Relaxed structures: Mo5V3

In Mo5V3, every Mo atom was replaced by Mn or W. Each began in the structure of Mo5V3, and the atoms and the lattice relaxed within its symmetry.

Mo5V3 (Cmmm), relaxed in r2SCAN (VASP):
{"group": "Cmmm", "cell": {"a": 6.169, "b": 8.718, "c": 4.371}, "sites": [["Mo", "2a", 0, 0, 0], ["Mo", "4e", 0.25, 0.25, 0], ["Mo", "4h", 0.2472, 0.5, 0.5], ["V", "2b", 0, 0.5, 0], ["V", "4j", 0, 0.2524, 0.5]]}

Mn5V3 (Cmmm), spin-polarized, relaxed in PBEsol (GPAW):
{"group": "Cmmm", "cell": {"a": 5.663, "b": 8.016, "c": 3.992}, "sites": [["Mn", "2a", 0, 0, 0], ["Mn", "4e", 0.25, 0.25, 0], ["Mn", "4h", 0.2472, 0.5, 0.5], ["V", "2b", 0, 0.5, 0], ["V", "4j", 0, 0.2447, 0.5]]}

W5V3 (Cmmm), relaxed in PBEsol (GPAW):
{"group": "Cmmm", "cell": {"a": 6.162, "b": 8.724, "c": 4.353}, "sites": [["V", "2b", 0, 0.5, 0], ["V", "4j", 0, 0.2508, 0.5], ["W", "2a", 0, 0, 0], ["W", "4e", 0.25, 0.25, 0], ["W", "4h", 0.246, 0.5, 0.5]]}

Mn5V3 (Cmmm), held on the lattice of Mo5V3, spin-polarized, relaxed in r2SCAN (VASP) (doubtful):
{"group": "Cmmm", "cell": {"a": 6.169, "b": 8.718, "c": 4.371}, "sites": [["Mn", "2a", 0, 0, 0], ["Mn", "4e", 0.25, 0.25, 0], ["Mn", "4h", 0.2374, 0.5, 0.5], ["V", "2b", 0, 0.5, 0], ["V", "4j", 0, 0.2388, 0.5]]}

Mn5V3 (Cmmm), held on the lattice of Mo5V3, spin-polarized, relaxed in PBEsol (GPAW) (doubtful):
{"group": "Cmmm", "cell": {"a": 6.124, "b": 8.66, "c": 4.336}, "sites": [["Mn", "2a", 0, 0, 0], ["Mn", "4e", 0.25, 0.25, 0], ["Mn", "4h", 0.2357, 0.5, 0.5], ["V", "2b", 0, 0.5, 0], ["V", "4j", 0, 0.2376, 0.5]]}
